Crystal record: Be4FePb (F-43m)

This crystal was built from Be4FeSi (F-43m) by replacing Si by Pb.

How was it computed?
Structure relaxed by r2SCAN in the program VASP. Also run on that structure: RPA@r2SCAN (VASP). Relaxed separately: PBEsol (GPAW).

Computing times, on virtual CPUs of a shared Intel Xeon server
Method | k-points | One run
r2SCAN (VASP) | 10×10×10 | not given
r2SCAN (GPAW) | 10×10×10 | 1.7 min on 2 CPUs
PBEsol (GPAW) | 10×10×10 | 30 s on 2 CPUs
LAK (VASP) | 10×10×10 | not given
HSE06 (VASP) | 6×6×6 | not given
RPA@r2SCAN (VASP) | n/a | not given
PBEsol+DMFT (w2dynamics) | 16×16×16 | not given
One run is the wall time to compute the 6-atom cell from scratch, at fixed geometry with those k-points, plus any analysis of its bands, orbitals and charges, which differs between methods. The RPA's time for a cell covers about twenty starts of its program, on the primitive cell and several k-meshes, which count as one run. DMFT's k-points and times are for primitive cells, which can have fewer atoms, and one run covers its bands and all the iterations of its loop.

r2SCAN: This metal's shear constants change too much with the k-mesh or smearing to give. The properties listed below are for a state with no moment on Fe. The RPA's numerical error is about 5 meV per atom in a crystal with a clear gap and 15 in one without, or at times three times that, so it doesn't resolve smaller differences. Its formation energies count from magnetic elements whose own energies can be 0.1 to 0.2 eV per atom off. The density of states is a broadened average over interpolated bands, and can be 20% or more from the value at the Fermi level itself.

Where are the atoms?
The crystal is cubic (F-43m). Its primitive cell in extended XYZ format, in Å:
6
Lattice="0 3.171 3.171 3.171 0 3.171 3.171 3.171 0" pbc="T T T"
Be 3.982 2.361 3.982
Be 3.982 3.982 2.361
Be 2.361 2.361 2.361
Be 2.361 3.982 3.982
Pb 4.757 4.757 4.757
Fe 0 0 0

What does the calculation predict?
Property | r2SCAN | PBEsol | RPA@r2SCAN
Formation energy (eV/atom) | 0.391 | 0.241 | 0.282
Volume per atom (Å³) | 10.63 | 10.56 | n/a
Bulk modulus (GPa) | 130 | 131 | n/a
Density of states at E_F (states/eV per atom) | 0.17 | 0.19 | n/a

It has no band gap in r2SCAN. LAK in the program VASP disagrees on the formation energy, giving 0.591 eV/atom. Dynamical mean-field theory (PBEsol+DMFT in w2dynamics; U = 6.6 eV and J = 0.82 eV on Fe d) describes the paramagnet at 600 K. Such results depend on U and J. The paramagnet is a Fermi liquid. It has a mass enhancement of 1.2 and no large unscreened d moment.

What is known of its stability?
At 0 K, PBEsol finds no imaginary vibration at the zone centre. In r2SCAN it is unstable against its elements.